Relaxed structures from a DFT study of Cu on Hf's site in HfO2 (P21/c)

They can include metastable forms and reference structures, such as a clean host or a free molecule. Learned potentials proposed many of the starting structures, and made any amorphous part.

A periodic cell (CuHf47O96, charge -3), relaxed in r2SCAN:
144
Lattice="-4.249 10.3634 -5.2171 -4.249 -10.3634 -5.2171 -6.8419 0 10.4537" pbc="T T T"
O -8.822 -1.484 -7.653
O -6.85 -4.305 -7.053
Hf -10.186 -0.2 -6.785
O -6.842 0.883 -6.82
Hf -8.048 -2.821 -6.322
Hf -8.044 2.324 -6.332
O -6.331 -1.759 -6.003
O -6.316 3.481 -6.013
O -4.672 -8.959 -5.493
O -4.487 -3.921 -5.344
O -9.6 1.234 -5.261
O -4.459 1.264 -5.317
O -4.485 6.408 -5.347
O -9.101 -1.261 -5.073
O -7.286 -3.485 -4.397
O -7.285 6.898 -4.411
O -7.33 1.771 -4.333
Hf -5.516 -7.639 -4.111
Hf -10.669 -2.371 -4.142
Hf -5.575 -2.38 -4.14
Hf -5.585 2.79 -4.139
Hf -5.546 8.022 -4.121
Hf -8.433 -4.989 -3.688
Hf -3.354 -4.964 -3.705
Hf -8.467 0.221 -3.68
Hf -3.361 0.211 -3.708
Hf -8.456 5.399 -3.7
Hf -3.347 5.385 -3.716
O -6.735 -6.081 -3.393
O -11.847 -0.883 -3.402
O -6.744 -0.867 -3.416
O -6.748 4.313 -3.413
O -4.922 6.43 -2.761
O -10.013 -3.862 -2.732
O -4.917 -3.852 -2.732
O -10.036 1.331 -2.687
O -4.943 1.31 -2.731
O -5.11 -8.918 -2.578
O -4.374 -6.48 -2.5
O -9.545 -1.347 -2.478
O -4.444 -1.344 -2.495
O -9.542 3.836 -2.482
O -4.445 3.809 -2.5
O -7.708 -4.337 -1.79
O -2.591 -4.287 -1.813
O -7.735 0.839 -1.765
O -12.809 0.87 -1.812
O -2.634 0.873 -1.831
O -7.716 6.041 -1.799
Hf -5.979 -5.428 -1.532
Hf -11.117 -0.236 -1.507
Hf -6.003 -0.223 -1.521
Hf -5.993 4.952 -1.536
Hf -8.889 -2.831 -1.089
Hf -3.771 -2.806 -1.082
Hf -8.905 2.359 -1.06
Hf -3.769 2.371 -1.079
Hf -8.872 7.557 -1.074
O -7.174 -6.915 -0.792
O -12.278 -1.748 -0.81
O -7.172 -1.749 -0.816
O -2.128 -1.671 -0.791
O -7.181 3.442 -0.811
O -2.13 3.523 -0.789
O -7.184 8.645 -0.787
O -10.431 -3.97 -0.127
O -5.346 -3.927 -0.121
O -10.471 1.234 -0.09
O -5.36 1.252 -0.12
O -10.456 6.433 -0.109
O -5.349 6.429 -0.132
O -9.973 -6.461 0.134
O -4.881 -6.429 0.123
O -9.964 -1.279 0.115
O -4.882 -1.255 0.12
O -9.967 3.919 0.124
O -4.882 3.924 0.122
O -8.141 -8.645 0.814
O -13.253 -3.5 0.788
O -8.149 -3.472 0.813
O -8.158 1.713 0.822
O -3.065 1.727 0.813
O -13.286 1.813 0.81
O -8.14 6.886 0.811
Cu -13.996 0.005 0.863
Hf -6.416 -7.567 1.096
Hf -11.526 -2.4 1.102
Hf -6.432 -2.384 1.082
Hf -11.595 2.79 1.087
Hf -6.439 2.793 1.082
Hf -9.324 -4.986 1.54
Hf -4.21 0.215 1.531
Hf -9.332 5.389 1.535
Hf -9.347 0.189 1.551
O -7.603 -6.055 1.808
O -7.592 -0.868 1.794
O -2.523 -0.867 1.796
O -7.608 4.298 1.803
O -12.702 4.351 1.811
O -12.588 -0.956 1.868
O -10.891 -3.871 2.502
O -5.772 -3.853 2.486
O -10.889 1.331 2.514
O -5.794 1.33 2.486
O -10.884 6.525 2.499
O -10.421 -6.531 2.74
O -10.286 -1.362 2.738
O -5.302 -1.353 2.726
O -5.296 3.829 2.734
O -10.395 9.031 2.702
O -10.406 3.849 2.751
O -8.571 -4.306 3.417
O -3.514 0.827 3.434
O -8.566 0.871 3.419
O -8.572 6.034 3.411
Hf -11.992 -5.423 3.722
Hf -6.858 -5.406 3.704
Hf -12.085 -0.217 3.673
Hf -6.857 -0.223 3.689
Hf -6.866 4.945 3.695
Hf -11.984 4.952 3.713
Hf -9.76 -2.801 4.139
Hf -9.768 2.356 4.145
Hf -4.628 2.351 4.137
Hf -9.777 7.558 4.139
Hf -9.775 -8.032 4.193
O -8.033 -6.885 4.403
O -8.025 -1.72 4.425
O -8.037 3.452 4.424
O -6.2 1.242 5.093
O -10.909 9.023 5.241
O -10.849 -6.41 5.345
O -5.719 -1.262 5.33
O -10.831 3.906 5.35
O -10.852 -1.269 5.353
O -9.008 -3.453 6.033
O -8.99 1.689 6.024
Hf -7.295 -2.368 6.313
Hf -7.287 2.792 6.317
Hf -5.066 0.21 6.743
O -8.482 -0.884 7.04
O -8.479 4.273 7.044
O -6.627 1.304 7.679
Hf -7.725 -0.203 8.938

A periodic cell (CuHf47O96, charge -1, atomic moments summing to 1.9 μB), relaxed in r2SCAN:
144
Lattice="-4.249 10.3634 -5.2171 -4.249 -10.3634 -5.2171 -6.8419 0 10.4537" pbc="T T T"
Cu -7.492 0.13 -8.697
O -9.148 1.314 -7.942
O -8.658 -1.346 -7.707
O -6.851 -4.3 -7.031
O -6.832 0.87 -6.982
Hf -10.224 -0.208 -6.764
Hf -8.024 -2.808 -6.304
Hf -8.045 2.37 -6.329
O -6.309 -1.723 -6.009
O -6.318 3.459 -6.028
O -4.631 -8.973 -5.49
O -4.491 -3.918 -5.336
O -9.605 1.263 -5.336
O -4.482 1.259 -5.337
O -4.487 6.449 -5.337
O -9.115 -1.253 -5.099
O -7.287 -3.463 -4.404
O -7.29 1.712 -4.427
O -7.279 6.912 -4.41
Hf -5.531 -7.609 -4.149
Hf -10.685 -2.377 -4.135
Hf -5.571 -2.374 -4.127
Hf -5.578 2.808 -4.139
Hf -5.53 8.044 -4.143
Hf -8.449 -4.978 -3.69
Hf -3.359 -4.964 -3.696
Hf -8.468 0.218 -3.694
Hf -3.349 0.221 -3.689
Hf -8.459 5.414 -3.696
Hf -3.357 5.407 -3.695
O -6.744 -6.067 -3.407
O -11.855 -0.877 -3.408
O -6.754 -0.871 -3.408
O -6.755 4.307 -3.412
O -10.031 -3.851 -2.722
O -4.921 -3.847 -2.722
O -10.035 1.334 -2.72
O -4.938 1.338 -2.731
O -4.922 6.526 -2.727
O -4.433 -6.518 -2.493
O -9.548 -1.338 -2.486
O -4.443 -1.334 -2.489
O -9.555 3.846 -2.479
O -4.444 3.852 -2.493
O -7.722 -4.314 -1.797
O -2.609 -4.307 -1.803
O -12.833 0.859 -1.805
O -7.728 0.873 -1.801
O -2.636 0.869 -1.812
O -7.723 6.052 -1.801
Hf -6.004 -5.403 -1.532
Hf -11.124 -0.221 -1.513
Hf -6.008 -0.215 -1.521
Hf -6.004 4.97 -1.525
Hf -8.901 -2.813 -1.077
Hf -3.772 -2.803 -1.072
Hf -8.908 2.376 -1.071
Hf -3.784 2.379 -1.082
Hf -8.894 7.554 -1.076
O -7.183 -6.895 -0.793
O -12.282 -1.732 -0.797
O -7.184 -1.723 -0.798
O -2.074 -1.699 -0.804
O -7.19 3.466 -0.798
O -2.108 3.503 -0.798
O -7.174 8.643 -0.805
O -10.467 -3.931 -0.106
O -5.352 -3.923 -0.113
O -10.471 1.247 -0.104
O -5.362 1.259 -0.116
O -10.467 6.429 -0.105
O -5.346 6.437 -0.116
O -9.982 -6.439 0.128
O -4.87 -6.435 0.119
O -9.976 -1.262 0.128
O -4.875 -1.253 0.123
O -10.003 3.909 0.138
O -4.883 3.927 0.121
O -8.149 -8.645 0.803
O -13.273 -3.453 0.822
O -8.156 -3.47 0.817
O -13.336 1.675 0.846
O -8.155 1.716 0.812
O -3.051 1.724 0.806
O -8.155 6.895 0.811
Hf -6.436 -7.553 1.09
Hf -11.561 -2.372 1.096
Hf -6.437 -2.38 1.093
Hf -11.618 2.764 1.109
Hf -6.441 2.81 1.09
Hf -9.335 -4.975 1.543
Hf -9.332 0.214 1.533
Hf -4.212 0.219 1.525
Hf -9.346 5.393 1.538
O -7.62 -6.065 1.828
O -12.676 -0.867 1.848
O -7.611 -0.872 1.81
O -2.503 -0.872 1.812
O -12.734 4.313 1.826
O -7.623 4.309 1.813
O -5.788 -3.852 2.502
O -10.895 -3.849 2.504
O -10.889 1.328 2.511
O -5.782 1.332 2.492
O -10.906 6.521 2.506
O -10.426 -6.532 2.744
O -10.395 -1.342 2.743
O -5.303 -1.338 2.732
O -10.427 3.843 2.745
O -5.308 3.845 2.732
O -10.409 9.031 2.728
O -8.59 -4.325 3.435
O -8.583 0.869 3.424
O -3.464 0.875 3.412
O -8.599 6.055 3.427
Hf -11.986 -5.408 3.716
Hf -6.881 -5.423 3.724
Hf -11.961 -0.232 3.716
Hf -6.868 -0.221 3.7
Hf -11.985 4.967 3.712
Hf -6.88 4.971 3.699
Hf -9.762 2.376 4.144
Hf -4.644 2.372 4.133
Hf -9.797 -8.046 4.176
Hf -9.76 -2.817 4.151
Hf -9.775 7.587 4.156
O -8.042 -1.726 4.422
O -8.043 3.461 4.422
O -8.069 -6.926 4.451
O -6.21 1.257 5.092
O -5.733 -1.261 5.339
O -10.858 9.155 5.332
O -10.849 -6.418 5.352
O -10.839 -1.259 5.355
O -10.85 3.931 5.353
O -9.019 -3.462 6.039
O -9.017 1.725 6.035
Hf -7.306 -2.365 6.322
Hf -7.298 2.809 6.317
Hf -5.074 0.214 6.74
O -8.479 -0.867 7.035
O -8.481 4.314 7.032
O -6.632 1.317 7.677
Hf -7.72 -0.186 8.948

A periodic cell (CuHf47O96, charge +1), relaxed in r2SCAN:
144
Lattice="-4.249 10.3634 -5.2171 -4.249 -10.3634 -5.2171 -6.8419 0 10.4537" pbc="T T T"
O -6.651 -0.223 -8.111
O -8.899 -1.493 -7.609
O -6.876 -4.326 -7.011
O -6.833 0.73 -7.001
Hf -10.241 -0.193 -6.777
Hf -8.055 -2.804 -6.303
Hf -8.132 2.409 -6.338
O -6.323 3.419 -6.092
O -6.285 -1.736 -6.039
O -4.492 -9.07 -5.436
O -4.494 -3.91 -5.351
O -9.625 1.262 -5.298
O -4.47 1.262 -5.314
O -4.456 6.473 -5.338
O -9.122 -1.245 -5.068
O -7.262 1.655 -4.53
O -7.298 -3.448 -4.391
O -7.301 6.906 -4.409
Hf -5.602 2.809 -4.159
Hf -5.574 -7.557 -4.101
Hf -10.696 -2.351 -4.136
Hf -5.588 -2.379 -4.13
Hf -5.591 8.023 -4.075
Hf -8.474 -4.958 -3.706
Hf -3.366 -4.956 -3.706
Hf -8.472 0.219 -3.703
Hf -3.345 0.236 -3.677
Hf -8.473 5.411 -3.696
Hf -3.369 5.4 -3.69
O -6.756 -6.051 -3.418
O -6.748 -0.866 -3.419
O -6.782 4.28 -3.427
O -11.907 -0.903 -3.338
O -4.938 6.443 -2.75
O -10.036 -3.839 -2.724
O -4.928 -3.83 -2.729
O -10.048 1.338 -2.705
O -4.93 1.343 -2.736
O -5.015 -8.931 -2.635
O -4.43 -6.457 -2.507
O -9.566 -1.32 -2.485
O -4.434 -1.321 -2.499
O -9.548 3.849 -2.494
O -4.441 3.842 -2.51
O -7.729 -4.308 -1.81
O -2.616 -4.298 -1.808
O -12.841 0.908 -1.789
O -7.716 0.903 -1.828
O -2.617 0.876 -1.812
O -7.725 6.069 -1.817
Hf -6.022 -5.386 -1.531
Hf -11.129 -0.193 -1.509
Hf -6.001 -0.198 -1.537
Hf -6.007 4.972 -1.538
Hf -8.864 -2.782 -1.116
Hf -3.791 -2.797 -1.078
Hf -8.902 2.386 -1.086
Hf -3.791 2.39 -1.088
Hf -8.889 7.579 -1.081
O -7.193 -6.889 -0.795
O -7.18 -1.707 -0.814
O -2.076 -1.722 -0.806
O -2.059 3.442 -0.823
O -7.199 3.476 -0.799
O -7.222 8.695 -0.764
O -12.372 -1.571 -0.607
O -10.478 -3.904 -0.123
O -5.367 -3.931 -0.114
O -10.493 1.271 -0.093
O -5.368 1.274 -0.123
O -5.364 6.447 -0.122
O -10.469 6.456 -0.108
O -4.862 -6.459 0.09
O -9.993 -6.408 0.103
O -9.965 -1.257 0.101
O -4.89 -1.247 0.114
O -9.986 3.944 0.135
O -4.877 3.936 0.103
O -8.168 -8.643 0.809
O -8.17 -3.457 0.794
O -8.175 1.723 0.806
O -3.051 1.734 0.798
O -13.389 1.895 0.847
O -8.158 6.903 0.804
O -13.276 -3.365 0.906
Cu -14.417 0.403 0.917
Hf -11.441 -2.531 1.006
Hf -6.444 -7.572 1.084
Hf -6.447 -2.364 1.09
Hf -11.556 2.836 1.112
Hf -6.447 2.818 1.075
Hf -9.287 -4.992 1.532
Hf -9.347 0.237 1.509
Hf -4.239 0.239 1.521
Hf -9.341 5.43 1.537
O -7.605 -6.063 1.823
O -7.665 -0.883 1.81
O -2.558 -0.852 1.791
O -7.634 4.322 1.819
O -12.708 4.367 1.799
O -10.86 -3.886 2.499
O -5.794 -3.842 2.491
O -10.951 1.328 2.511
O -5.836 1.345 2.484
O -10.901 6.531 2.506
O -10.649 -1.349 2.629
O -10.413 -6.5 2.711
O -5.342 -1.326 2.726
O -5.31 3.85 2.709
O -10.419 3.855 2.735
O -10.423 9.035 2.756
O -8.569 -4.315 3.423
O -8.651 0.848 3.419
O -3.518 0.878 3.405
O -8.571 6.121 3.45
Hf -12.007 -5.4 3.709
Hf -6.84 -5.384 3.707
Hf -6.89 -0.208 3.694
Hf -12.002 4.982 3.704
Hf -6.873 4.96 3.666
Hf -11.881 -0.214 3.832
Hf -9.747 -7.917 4.085
Hf -9.759 -2.84 4.142
Hf -9.763 2.4 4.144
Hf -4.655 2.373 4.123
Hf -9.778 7.595 4.179
O -8.03 -6.886 4.427
O -8.081 -1.71 4.404
O -8.054 3.47 4.4
O -6.232 1.272 5.088
O -10.867 -6.41 5.331
O -10.81 -1.249 5.343
O -5.767 -1.242 5.344
O -10.879 3.937 5.339
O -10.911 9.171 5.385
O -9.027 -3.456 6.007
O -9.021 1.74 6.029
Hf -7.307 -2.375 6.302
Hf -7.303 2.818 6.296
Hf -5.097 0.227 6.748
O -8.483 -0.873 7.026
O -8.474 4.333 7.015
O -6.651 1.349 7.683
Hf -7.768 -0.24 8.901

A periodic cell (CuHf47O96, charge +3), relaxed in r2SCAN:
144
Lattice="-4.249 10.3634 -5.2171 -4.249 -10.3634 -5.2171 -6.8419 0 10.4537" pbc="T T T"
Cu -7.697 1.078 -8.853
O -8.831 -1.471 -7.649
O -6.839 0.975 -7.238
O -6.824 -4.287 -7.063
Hf -10.25 -0.261 -6.735
Hf -8.045 -2.82 -6.314
Hf -8.082 2.405 -6.263
O -6.359 -1.635 -6.085
O -6.356 3.471 -5.982
O -4.501 -3.919 -5.353
O -4.484 6.393 -5.357
O -4.418 -9.071 -5.256
O -9.595 1.246 -5.311
O -4.486 1.261 -5.315
O -9.137 -1.274 -5.073
O -7.224 1.613 -4.507
O -7.273 -3.464 -4.432
O -7.283 6.871 -4.409
Hf -5.646 -7.511 -4.131
Hf -10.7 -2.384 -4.112
Hf -5.571 -2.388 -4.143
Hf -5.584 2.805 -4.109
Hf -5.618 7.957 -4.02
Hf -3.371 -4.976 -3.692
Hf -8.476 -4.949 -3.704
Hf -8.442 0.178 -3.703
Hf -3.347 0.21 -3.681
Hf -3.353 5.348 -3.687
Hf -8.473 5.387 -3.681
O -6.772 -6.034 -3.401
O -6.735 -0.905 -3.401
O -6.788 4.252 -3.376
O -11.971 -1.047 -3.191
O -5.005 -9.023 -2.674
O -10.034 -3.851 -2.708
O -4.915 -3.838 -2.729
O -10.043 1.298 -2.712
O -4.909 1.32 -2.717
O -4.92 6.421 -2.74
O -4.457 -6.511 -2.489
O -9.545 -1.314 -2.494
O -4.407 -1.335 -2.48
O -9.548 3.821 -2.488
O -4.438 3.829 -2.488
O -12.777 0.956 -1.879
O -7.716 -4.288 -1.819
O -2.593 -4.288 -1.823
O -7.697 0.895 -1.842
O -2.582 0.89 -1.808
O -7.707 6.082 -1.821
Hf -11.071 -0.102 -1.555
Hf -6.018 -5.383 -1.515
Hf -5.993 -0.223 -1.521
Hf -6.01 4.959 -1.513
Hf -8.876 -2.796 -1.106
Hf -3.757 -2.803 -1.069
Hf -8.857 2.379 -1.08
Hf -3.81 2.368 -1.08
Hf -8.905 7.556 -1.078
O -7.192 -6.889 -0.778
O -7.212 -1.685 -0.777
O -7.186 3.472 -0.766
O -2.092 3.47 -0.791
O -1.945 -1.717 -0.724
O -7.258 8.716 -0.702
O -12.689 -1.337 -0.345
O -10.489 -3.938 -0.111
O -5.338 -3.922 -0.123
O -10.43 1.271 -0.099
O -5.363 1.25 -0.111
O -10.468 6.445 -0.112
O -5.362 6.439 -0.113
O -10.146 -1.318 0.044
O -4.871 -6.457 0.123
O -9.976 -6.449 0.12
O -4.876 -1.271 0.118
O -9.956 3.933 0.126
O -4.867 3.92 0.12
O -13.731 -0.871 0.612
O -13.106 1.661 0.697
O -8.117 -8.738 0.771
O -8.169 -3.491 0.778
O -8.144 1.678 0.809
O -3.045 1.696 0.788
O -8.133 6.846 0.768
Hf -6.443 -7.583 1.077
Hf -11.476 -2.62 1.068
Hf -6.453 -2.382 1.092
Hf -11.5 2.845 1.116
Hf -6.427 2.789 1.097
Hf -9.274 -5.023 1.542
Hf -9.357 0.225 1.519
Hf -4.231 0.21 1.537
Hf -9.305 5.389 1.505
O -7.613 -6.104 1.837
O -7.729 -0.954 1.843
O -7.626 4.272 1.842
O -2.584 -0.943 1.855
O -12.76 4.26 1.851
O -10.85 -3.896 2.514
O -5.791 -3.865 2.486
O -10.927 1.334 2.516
O -5.812 1.313 2.506
O -10.91 6.463 2.48
O -10.804 -1.31 2.617
O -10.407 -6.534 2.732
O -5.363 -1.339 2.727
O -5.295 3.831 2.724
O -10.405 3.851 2.749
O -10.439 8.982 2.756
O -8.561 -4.295 3.41
O -8.63 0.856 3.392
O -3.456 0.891 3.379
O -8.51 6.141 3.382
Hf -11.992 -5.427 3.714
Hf -6.846 -5.394 3.705
Hf -6.897 -0.225 3.703
Hf -12.027 4.914 3.712
Hf -6.844 4.919 3.678
Hf -12.005 -0.111 3.809
Hf -9.715 -7.964 4.127
Hf -4.638 2.341 4.133
Hf -9.877 7.403 4.058
Hf -9.775 -2.834 4.164
Hf -9.747 2.383 4.154
O -8.055 3.476 4.438
O -8.036 -6.861 4.455
O -8.12 -1.683 4.454
O -6.224 1.245 5.117
O -5.774 -1.271 5.348
O -10.856 -1.242 5.33
O -10.761 9.001 5.324
O -10.86 -6.438 5.355
O -10.863 3.889 5.359
O -9.026 -3.494 5.997
O -9 1.688 6.02
O -8.995 6.849 5.974
Hf -7.319 -2.384 6.299
Hf -7.292 2.791 6.309
Hf -5.086 0.19 6.756
O -8.494 -0.9 7.079
O -8.477 4.274 7.053
O -6.639 1.304 7.743
Hf -7.745 -0.187 8.901

A periodic cell (CuHf47O96, charge -2, atomic moments summing to 1 μB), relaxed in r2SCAN:
144
Lattice="-4.249 10.3634 -5.2171 -4.249 -10.3634 -5.2171 -6.8419 0 10.4537" pbc="T T T"
O -8.814 -1.467 -7.647
O -6.862 -4.339 -7.019
O -6.865 0.89 -6.854
Hf -10.194 -0.198 -6.776
Hf -8.047 -2.823 -6.312
Hf -8.052 2.333 -6.322
O -6.312 -1.765 -6.047
O -6.322 3.477 -6.012
O -4.488 -9.108 -5.365
O -4.488 -3.933 -5.338
O -9.612 1.238 -5.265
O -4.48 1.256 -5.331
O -4.486 6.416 -5.34
O -9.103 -1.263 -5.073
O -7.289 -3.469 -4.394
O -7.286 6.907 -4.404
O -7.324 1.763 -4.345
Hf -5.52 -7.623 -4.092
Hf -10.679 -2.368 -4.138
Hf -5.573 -2.374 -4.143
Hf -5.584 2.797 -4.139
Hf -5.547 8.014 -4.1
Hf -8.444 -4.981 -3.687
Hf -3.352 -4.966 -3.696
Hf -8.469 0.223 -3.682
Hf -3.361 0.209 -3.707
Hf -8.453 5.402 -3.696
Hf -3.352 5.384 -3.7
O -6.732 -6.076 -3.407
O -11.854 -0.869 -3.401
O -6.742 -0.864 -3.42
O -6.745 4.313 -3.406
O -10.024 -3.854 -2.722
O -4.921 -3.842 -2.728
O -10.04 1.335 -2.69
O -4.924 1.319 -2.725
O -4.923 6.447 -2.742
O -5.102 -8.926 -2.584
O -4.395 -6.485 -2.496
O -9.552 -1.342 -2.478
O -4.434 -1.338 -2.489
O -9.547 3.845 -2.483
O -4.434 3.819 -2.491
O -7.717 -4.327 -1.794
O -2.601 -4.296 -1.808
O -7.731 0.849 -1.773
O -12.833 0.859 -1.784
O -2.608 0.86 -1.81
O -7.722 6.043 -1.79
Hf -5.989 -5.414 -1.528
Hf -11.117 -0.226 -1.506
Hf -6 -0.22 -1.523
Hf -5.997 4.956 -1.527
Hf -8.897 -2.821 -1.081
Hf -3.775 -2.807 -1.077
Hf -8.9 2.369 -1.069
Hf -3.767 2.363 -1.079
Hf -8.874 7.565 -1.074
O -7.178 -6.911 -0.795
O -12.288 -1.743 -0.809
O -7.178 -1.734 -0.808
O -2.082 -1.707 -0.798
O -7.177 3.447 -0.802
O -2.056 3.44 -0.808
O -7.182 8.65 -0.787
O -10.458 -3.935 -0.11
O -5.352 -3.925 -0.118
O -10.463 1.249 -0.097
O -5.357 1.253 -0.115
O -10.46 6.443 -0.108
O -5.355 6.427 -0.114
O -9.98 -6.442 0.131
O -4.884 -6.427 0.126
O -9.975 -1.263 0.12
O -4.879 -1.255 0.12
O -9.967 3.931 0.126
O -4.864 3.919 0.119
O -8.158 -8.634 0.827
O -13.267 -3.47 0.823
O -8.153 -3.463 0.812
O -8.159 1.72 0.824
O -3.047 1.721 0.813
O -13.255 1.81 0.821
O -8.153 6.901 0.821
Cu -14.154 0.136 0.952
Hf -6.427 -7.558 1.097
Hf -11.561 -2.358 1.105
Hf -6.435 -2.377 1.088
Hf -11.561 2.81 1.1
Hf -6.436 2.802 1.089
Hf -9.332 -4.965 1.54
Hf -9.347 0.209 1.545
Hf -4.214 0.218 1.534
Hf -9.328 5.396 1.539
O -7.606 -6.042 1.809
O -7.613 -0.87 1.804
O -2.526 -0.867 1.793
O -12.673 -0.817 1.754
O -12.7 4.35 1.809
O -7.605 4.31 1.809
O -10.901 -3.85 2.506
O -5.776 -3.849 2.493
O -5.802 1.334 2.495
O -10.888 1.352 2.513
O -10.889 6.524 2.503
O -10.406 -6.516 2.74
O -10.403 -1.341 2.727
O -5.311 -1.343 2.729
O -5.297 3.837 2.734
O -10.407 9.028 2.724
O -10.406 3.855 2.75
O -8.584 -4.3 3.423
O -3.513 0.835 3.436
O -8.583 0.863 3.428
O -8.582 6.035 3.429
Hf -11.986 -5.418 3.718
Hf -6.861 -5.388 3.698
Hf -12.092 -0.185 3.659
Hf -6.867 -0.22 3.699
Hf -11.989 4.956 3.718
Hf -6.864 4.958 3.703
Hf -9.78 -2.793 4.141
Hf -4.637 2.36 4.139
Hf -9.773 7.55 4.149
Hf -9.746 -7.985 4.165
Hf -9.77 2.363 4.151
O -8.023 -6.889 4.406
O -8.044 -1.721 4.417
O -8.037 3.45 4.422
O -6.211 1.252 5.108
O -10.837 -6.438 5.349
O -10.856 -1.261 5.349
O -5.732 -1.256 5.341
O -10.864 9.036 5.305
O -10.834 3.913 5.354
O -9.021 -3.451 6.032
O -9.007 1.709 6.037
Hf -7.303 -2.373 6.309
Hf -7.294 2.801 6.317
Hf -5.076 0.214 6.753
O -8.476 -0.873 7.032
O -8.47 4.298 7.036
O -6.637 1.33 7.71
Hf -7.728 -0.227 8.933

A periodic cell (CuHf47O96, atomic moments summing to 0.9 μB), relaxed in r2SCAN:
144
Lattice="-4.249 10.3634 -5.2171 -4.249 -10.3634 -5.2171 -6.8419 0 10.4537" pbc="T T T"
Cu -7.492 0.115 -8.656
O -9.066 1.249 -8.004
O -8.674 -1.372 -7.681
O -6.85 -4.297 -7.032
O -6.854 0.845 -6.997
Hf -10.239 -0.23 -6.749
Hf -8.021 -2.82 -6.286
Hf -8.048 2.391 -6.327
O -6.308 -1.717 -6.009
O -6.317 3.451 -6.038
O -4.63 -8.949 -5.51
O -9.601 1.27 -5.366
O -4.493 -3.911 -5.337
O -4.488 1.262 -5.337
O -4.484 6.466 -5.332
O -9.121 -1.253 -5.089
O -7.274 1.691 -4.458
O -7.284 -3.465 -4.397
O -7.277 6.912 -4.406
Hf -5.536 -7.598 -4.176
Hf -10.688 -2.38 -4.125
Hf -5.569 -2.376 -4.123
Hf -5.573 2.812 -4.136
Hf -5.539 8.036 -4.12
Hf -8.455 -4.979 -3.684
Hf -3.357 -4.961 -3.698
Hf -8.465 0.212 -3.695
Hf -3.347 0.224 -3.689
Hf -8.465 5.414 -3.692
Hf -3.357 5.407 -3.691
O -6.751 -6.068 -3.407
O -11.86 -0.883 -3.4
O -6.75 -0.872 -3.406
O -6.763 4.298 -3.414
O -4.916 -3.852 -2.72
O -10.035 -3.849 -2.712
O -10.032 1.332 -2.734
O -4.937 1.34 -2.732
O -4.926 6.516 -2.72
O -4.456 -6.544 -2.501
O -9.547 -1.334 -2.483
O -4.437 -1.334 -2.487
O -9.558 3.847 -2.482
O -4.445 3.854 -2.495
O -7.724 -4.31 -1.795
O -2.612 -4.31 -1.797
O -12.833 0.867 -1.806
O -7.723 0.881 -1.811
O -2.637 0.876 -1.818
O -7.724 6.055 -1.803
Hf -6.012 -5.4 -1.533
Hf -11.125 -0.214 -1.517
Hf -6.006 -0.212 -1.521
Hf -6.01 4.968 -1.52
Hf -8.899 -2.805 -1.076
Hf -3.767 -2.8 -1.068
Hf -8.908 2.378 -1.076
Hf -3.791 2.382 -1.082
Hf -8.904 7.551 -1.074
O -7.19 -6.885 -0.787
O -12.29 -1.723 -0.789
O -7.185 -1.716 -0.795
O -2.04 -1.702 -0.795
O -7.194 3.468 -0.796
O -2.115 3.514 -0.795
O -7.185 8.646 -0.795
O -10.482 -3.916 -0.1
O -5.346 -3.921 -0.113
O -10.471 1.253 -0.107
O -5.36 1.261 -0.115
O -10.472 6.431 -0.103
O -5.348 6.434 -0.109
O -9.984 -6.43 0.124
O -4.864 -6.439 0.113
O -9.984 -1.258 0.13
O -4.87 -1.253 0.124
O -10.002 3.913 0.137
O -4.885 3.924 0.122
O -8.147 -8.653 0.797
O -8.157 -3.47 0.815
O -13.276 -3.443 0.828
O -13.338 1.694 0.849
O -8.155 1.715 0.808
O -3.04 1.715 0.797
O -8.158 6.893 0.811
Hf -6.441 -7.552 1.087
Hf -11.56 -2.389 1.078
Hf -6.439 -2.377 1.093
Hf -11.604 2.776 1.113
Hf -6.444 2.812 1.091
Hf -9.332 -4.974 1.544
Hf -9.333 0.222 1.526
Hf -4.214 0.221 1.526
Hf -9.348 5.395 1.535
O -7.625 -6.071 1.834
O -7.623 -0.877 1.814
O -2.51 -0.882 1.826
O -12.709 -0.829 1.846
O -12.735 4.316 1.831
O -7.626 4.311 1.817
O -5.794 -3.85 2.503
O -10.895 -3.846 2.502
O -10.898 1.329 2.513
O -5.779 1.332 2.492
O -10.908 6.521 2.509
O -10.431 -6.528 2.74
O -10.444 -1.337 2.732
O -5.308 -1.334 2.738
O -10.427 3.846 2.744
O -5.31 3.847 2.732
O -10.42 9.034 2.756
O -8.594 -4.326 3.437
O -8.593 0.869 3.42
O -3.441 0.897 3.398
O -8.601 6.066 3.43
Hf -11.984 -5.402 3.713
Hf -6.881 -5.421 3.724
Hf -11.941 -0.231 3.741
Hf -6.874 -0.218 3.702
Hf -11.983 4.976 3.712
Hf -6.881 4.972 3.697
Hf -9.76 2.381 4.143
Hf -4.646 2.375 4.132
Hf -9.795 -8.036 4.163
Hf -9.761 -2.821 4.151
Hf -9.77 7.582 4.155
O -8.054 -1.721 4.426
O -8.048 3.465 4.42
O -8.073 -6.919 4.463
O -6.211 1.259 5.088
O -10.855 -6.404 5.349
O -5.743 -1.262 5.349
O -10.835 -1.257 5.354
O -10.858 3.938 5.352
O -10.85 9.214 5.403
O -9.023 -3.462 6.039
O -9.022 1.728 6.032
Hf -7.311 -2.363 6.329
Hf -7.299 2.811 6.312
Hf -5.074 0.214 6.74
O -8.481 -0.863 7.04
O -8.484 4.314 7.034
O -6.632 1.316 7.667
Hf -7.724 -0.163 8.948
